Crystal record: CaMgAu2Ga (I-4m2)

This crystal was derived from CaMgAu2Al (I-4m2) by replacing Al by Ga.

How was it computed?
r2SCAN: meta-GGA DFT (our DFT code), gave the structure
PBEsol: plane-wave DFT (our DFT code), relaxed for itself

Computing times, on virtual CPUs of a shared AMD EPYC server
Method | k-points | One run
r2SCAN (our DFT code) | 9×9×9 | 65 s on 1 CPU
PBEsol (our DFT code) | 9×9×9 | 38 s on 1 CPU
r2SCAN+SOC (VASP) | 9×9×9 | not given
HSE06 (our DFT code) | 7×7×7 | 62 s on 4 CPUs
HSEsol (our DFT code) | 7×7×7 | 52 s on 4 CPUs
One run is the wall time to compute the 5-atom cell from scratch, at fixed geometry with those k-points, plus any analysis of its bands, orbitals and charges, which differs between methods.

The plasma energy is the unscreened one, from the bands' slopes on the Fermi surface, which was sampled on a fine grid of its own, and not on the k-mesh. It is not the plasmon's energy, which is shifted by transitions between bands. Among metals that have been measured, Drude fits to optical data mostly come within 10% of such values for simple and noble metals. They are up to about 40% lower for transition metals and their compounds, and lower still for strongly correlated ones. The mean over directions is a root mean square. Spin-orbit coupling can matter with Au: in tests on metals with 5d elements, it lowered the plasma energy by 5% typically and 17% at most. The resistivity is only the part that phonons cause in a perfect, ordered crystal, by the Boltzmann equation with harmonic phonons and no thermal expansion. In tests, half of 74 compounds measured 1.1 to 2 times r2SCAN's value, or 1.2 to 2.1 times PBEsol's, in part from their defects. A quarter measured more, carbides often several times as much, and a few about a third less than was computed. Spin-orbit coupling is left out, and can matter with Au: in tests with Ta, W, Re, Ir and Pt, leaving it out put the resistivity 4 to 36% low. The mean over directions is the inverse of the mean conductivity, and is near a polycrystal's value.

Where are the atoms?
The crystal is tetragonal (I-4m2). Its primitive cell in fractional coordinates:
a, b, c = 4.168, 4.168, 6.749 Å; α, β, γ = 107.99°, 72.01°, 90°
Mg 0.25 0.25 0.5
Ga 0.75 0.75 0.5
Ca 0 0 0
Au 0.3874 0.6126 0.2251
Au 0.6126 0.3874 0.7749

What is known of its stability?
At 0 K, r2SCAN finds no imaginary vibration in a supercell of 135 atoms.

What does the calculation predict?
Property | r2SCAN | PBEsol
Formation energy (eV/atom) | −0.643 | −0.603
Volume per atom (Å³) | 21.10 | 20.76
Resistivity from phonons at 300 K (mean over directions), in μΩ cm | 16.5 | 15.3
Drude plasma energy (mean over directions), in eV | 5.89 | 5.89

It has no band gap in r2SCAN. It has none in HSE06 or HSEsol either.